Relaxed structures: In2AlNP2

One point defect at a time was put into In2AlNP2: P-on-N antisite; Al vacancy; N-on-P antisite (next to 1 Al and 3 In). The perfect cell has 24 atoms. Its lattice was held, and the atoms relaxed.

A neutral P-on-N antisite in In2AlNP2 (P3m1), 24-atom cell, relaxed in PBEsol (VASP):
{"group": "P3m1", "cell": {"a": 7.683, "c": 9.514}, "sites": [["Al", "1c", "2/3", "1/3", 0.3439], ["Al", "3d", 0.169, 0.338, 0.3278], ["In", "1a", 0, 0, 0.6519], ["In", "1b", "1/3", "2/3", 0.979], ["In", "3d", 0, 0.5, 0.6949], ["In", "3d", 0.3612, 0.1806, 0.9896], ["N", "3d", 0.5004, 0.0008, 0.9207], ["P", "1a", 0, 0, 0.9117], ["P", "1b", "1/3", "2/3", 0.2415], ["P", "1c", "2/3", "1/3", 0.5881], ["P", "3d", 0.1736, 0.3472, 0.5724], ["P", "3d", 0.3382, 0.1691, 0.2559]]}

A neutral Al vacancy in In2AlNP2 (P3m1), 24-atom cell, spin-polarized, relaxed in PBEsol (VASP):
{"group": "P3m1", "cell": {"a": 7.683, "c": 9.514}, "sites": [["Al", "3d", 0.5033, 0.0067, 0.3492], ["In", "1b", "1/3", "2/3", 0.6984], ["In", "1c", "2/3", "1/3", 0.9778], ["In", "3d", 0.1662, 0.3324, 0.9879], ["In", "3d", 0.2883, 0.1442, 0.6984], ["N", "1b", "1/3", "2/3", 0.9292], ["N", "3d", 0.3306, 0.1653, 0.927], ["P", "1a", 0, 0, 0.35], ["P", "1c", "2/3", "1/3", 0.2536], ["P", "3d", 0.1604, 0.3207, 0.2616], ["P", "3d", 0.5045, 0.0089, 0.5957]]}

A neutral N-on-P antisite (next to 1 Al and 3 In) in In2AlNP2 (P3m1), 24-atom cell, relaxed in PBEsol (VASP):
{"group": "P3m1", "cell": {"a": 7.683, "c": 9.514}, "sites": [["Al", "1a", 0, 0, 0.3793], ["Al", "3d", 0.0021, 0.501, 0.3296], ["In", "1b", "1/3", "2/3", 0.6954], ["In", "1c", "2/3", "1/3", 0.9663], ["In", "3d", 0.164, 0.3279, 0.9849], ["In", "3d", 0.3052, 0.1526, 0.6779], ["N", "1a", 0, 0, 0.5817], ["N", "1b", "1/3", "2/3", 0.9246], ["N", "3d", 0.3251, 0.1625, 0.9079], ["P", "1c", "2/3", "1/3", 0.2412], ["P", "3d", 0.1603, 0.3207, 0.2583], ["P", "3d", 0.5002, 0.0004, 0.5786]]}
